Relaxed structures: MoSTe

In strained MoSTe, one S atom in 8 was replaced by N, P or As. All runs used one cell of 24 atoms, in which the atoms and the lattice normal to the strained plane relaxed.

MoSTe (P-3m1), under -0.8% of biaxial strain in the (0001) plane (on the ordered crystal's own axes), relaxed in PBE+D3(BJ) (VASP):
{"group": "P-3m1", "cell": {"a": 3.292, "c": 12.987}, "sites": [["Mo", "2d", "1/3", "2/3", 0.7257], ["S", "2d", "1/3", "2/3", 0.3887], ["Te", "2d", "1/3", "2/3", 0.1261]]}

N substituting for S in MoSTe (P-3m1), under -0.8% of biaxial strain in the (0001) plane (on the ordered crystal's own axes), 1 in 8, spin-polarized, relaxed in PBE+D3(BJ) (VASP):
{"group": "P3m1", "cell": {"a": 6.585, "c": 12.948}, "sites": [["Mo", "1a", 0, 0, 0.2742], ["Mo", "1b", "1/3", "2/3", 0.7191], ["Mo", "3d", 0.0003, 0.5002, 0.2749], ["Mo", "3d", 0.313, 0.1565, 0.7206], ["N", "1a", 0, 0, 0.652], ["S", "1b", "1/3", "2/3", 0.3895], ["S", "3d", 0.3326, 0.1663, 0.3892], ["S", "3d", 0.5017, 0.0034, 0.6077], ["Te", "1a", 0, 0, 0.8824], ["Te", "1b", "1/3", "2/3", 0.1255], ["Te", "3d", 0.3345, 0.1672, 0.126], ["Te", "3d", 0.5005, 0.001, 0.8673]]}

P substituting for S in MoSTe (P-3m1), under -0.8% of biaxial strain in the (0001) plane (on the ordered crystal's own axes), 1 in 8, relaxed in PBE+D3(BJ) (VASP):
{"group": "P3m1", "cell": {"a": 6.585, "c": 12.865}, "sites": [["Mo", "1a", 0, 0, 0.2756], ["Mo", "1b", "1/3", "2/3", 0.723], ["Mo", "3d", 0.3332, 0.1666, 0.7229], ["Mo", "3d", 0.5001, 0.0003, 0.2769], ["P", "1a", 0, 0, 0.6088], ["S", "1b", "1/3", "2/3", 0.3914], ["S", "3d", 0.331, 0.1655, 0.3915], ["S", "3d", 0.5001, 0.0002, 0.6092], ["Te", "1a", 0, 0, 0.8722], ["Te", "1b", "1/3", "2/3", 0.127], ["Te", "3d", 0.0014, 0.5007, 0.8737], ["Te", "3d", 0.3339, 0.1669, 0.1264]]}

As substituting for S in MoSTe (P-3m1), under -0.8% of biaxial strain in the (0001) plane (on the ordered crystal's own axes), 1 in 8, relaxed in PBE+D3(BJ) (VASP):
{"group": "P3m1", "cell": {"a": 6.585, "c": 12.903}, "sites": [["As", "1a", 0, 0, 0.5981], ["Mo", "1a", 0, 0, 0.2749], ["Mo", "1b", "1/3", "2/3", 0.7247], ["Mo", "3d", 0.337, 0.1685, 0.7248], ["Mo", "3d", 0.5001, 0.0001, 0.2763], ["S", "1b", "1/3", "2/3", 0.3907], ["S", "3d", 0.0002, 0.5001, 0.6114], ["S", "3d", 0.3311, 0.1655, 0.3904], ["Te", "1a", 0, 0, 0.871], ["Te", "1b", "1/3", "2/3", 0.1269], ["Te", "3d", 0.0015, 0.5008, 0.8755], ["Te", "3d", 0.3338, 0.1669, 0.1262]]}
